Relaxed structures: Mg2SnO4

In Mg2SnO4, a fraction x of the Sn atoms was replaced by Si. Every composition used one cell of 14 atoms with 2 of these sites, and the atoms and the lattice relaxed.

Mg4SnSiO8 (F-43m), relaxed in PBE (SIESTA):
{"group": "F-43m", "cell": {"a": 8.485}, "sites": [["Mg", "16e", 0.126, 0.126, 0.874], ["O", "16e", 0.1329, 0.1329, 0.1329], ["O", "16e", 0.1348, 0.1348, 0.6348], ["Si", "4c", 0.25, 0.25, 0.25], ["Sn", "4b", 0, 0, 0.5]]}
